Relaxed structures: SnSiO4

Biaxial strain was applied to SnSiO4 in the (100) plane. Positive strain is tensile. Indices refer to the conventional cell of the ordered crystal (C2). The atoms and the rest of the lattice relaxed, so that the only stress is the imposed one.

SnSiO4 (C2), -1.5% biaxial strain in the (100) plane, relaxed in PBE (VASP):
{"group": "C2", "cell": {"a": 9.212, "b": 5.192, "c": 9.04, "beta": 92.01}, "sites": [["O", "2a", 0, 0.5079, 0], ["O", "2b", 0, 0.2499, 0.5], ["O", "4c", 0.16, 0.633, 0.7706], ["O", "4c", 0.1709, 0.7122, 0.4208], ["O", "4c", 0.2474, 0.775, 0.0381], ["Si", "4c", 0.1646, 0.5468, 0.9443], ["Sn", "4c", 0.1657, 0.4541, 0.5809]]}

SnSiO4 (C2), +1.5% biaxial strain in the (100) plane, relaxed in PBE (VASP):
{"group": "C2", "cell": {"a": 9.076, "b": 5.35, "c": 9.315, "beta": 91.53}, "sites": [["O", "2a", 0, 0.5094, 0], ["O", "2b", 0, 0.2649, 0.5], ["O", "4c", 0.1651, 0.6066, 0.7729], ["O", "4c", 0.1677, 0.7246, 0.4329], ["O", "4c", 0.2452, 0.779, 0.0265], ["Si", "4c", 0.1671, 0.5418, 0.9443], ["Sn", "4c", 0.1676, 0.4608, 0.581]]}

SnSiO4 (C2), +3% biaxial strain in the (100) plane, relaxed in PBE (VASP):
{"group": "C2", "cell": {"a": 9.018, "b": 5.429, "c": 9.453, "beta": 91.47}, "sites": [["O", "2a", 0, 0.5153, 0], ["O", "2b", 0, 0.2724, 0.5], ["O", "4c", 0.1663, 0.7307, 0.4393], ["O", "4c", 0.1676, 0.5916, 0.7741], ["O", "4c", 0.2462, 0.7803, 0.0199], ["Si", "4c", 0.1683, 0.5398, 0.9444], ["Sn", "4c", 0.1688, 0.4637, 0.5812]]}

SnSiO4 (C2), +3% biaxial strain in the (100) plane, other dimensions held, relaxed in PBE (VASP):
{"group": "C2", "cell": {"a": 9.142, "b": 5.429, "c": 9.453, "beta": 91.75}, "sites": [["O", "2a", 0, 0.5247, 0], ["O", "2b", 0, 0.274, 0.5], ["O", "4c", 0.165, 0.5865, 0.7741], ["O", "4c", 0.168, 0.7319, 0.4405], ["O", "4c", 0.2495, 0.7798, 0.0172], ["Si", "4c", 0.1672, 0.5403, 0.9449], ["Sn", "4c", 0.1682, 0.4621, 0.5806]]}
